Orthorhombic Na3Li3P2 from first principles

The starting structure is that of Li3N (P6/mmm), with half of the Li replaced by Na and N replaced by P in one ordered arrangement.

VASP relaxed the cell in PBEsol, with PBE PAW potentials (Li_sv, Na_pv, P), a 520 eV cutoff, Gaussian smearing of 0.1 eV. That geometry also served for SCAN (VASP). A copy was also relaxed with the machine-learned potential MACE-MPA-0.

Computing times, on virtual CPUs of a shared server
Method | k-points | One run
PBEsol (VASP) | 8×7×5 | 5.1 min on 2 CPUs
SCAN (VASP) | 8×7×5 | 29 min on 1 CPU
MACE-MPA-0 | n/a | under 1 s on 1 CPU
One run is the wall time to compute the 8-atom cell from scratch, at fixed geometry with those k-points, plus any analysis of its bands, orbitals and charges, which differs between methods.

A machine-learned potential finds that this structure, once disturbed, distorts and gains at least 79 meV per atom. The formation energy's elemental references include orthorhombic P.

{"space_group": "Pmmm (No. 47)", "abc_angstrom": [4.733, 5.16, 8.321], "angles": [90, 90, 90], "sites": [["Li", "2s", 0.5, 0, 0.1598], ["Li", "1h", 0.5, 0.5, 0.5], ["Na", "1e", 0, 0.5, 0], ["Na", "2q", 0, 0, 0.3308], ["P", "1a", 0, 0, 0], ["P", "1d", 0.5, 0, 0.5]]}

Property | Method and value
Band gap (eV) | PBEsol gives 0.49, SCAN gives 0.87
Formation energy (eV/atom) | PBEsol gives −0.340, MACE-MPA-0 gives −0.356
Volume per atom (Å³) | PBEsol gives 25.40, MACE-MPA-0 gives 25.36
Harmonic-mean electron mass (m_e) | SCAN gives 0.226
Harmonic-mean hole mass (m_e) | SCAN gives 0.95

In PBEsol the gap is indirect; the valence edge is mainly P p; the conduction edge is mainly P s and Na s.

At 0 K, MACE-MPA-0 finds it unstable, with imaginary vibration at the zone centre (down to 62i cm⁻¹).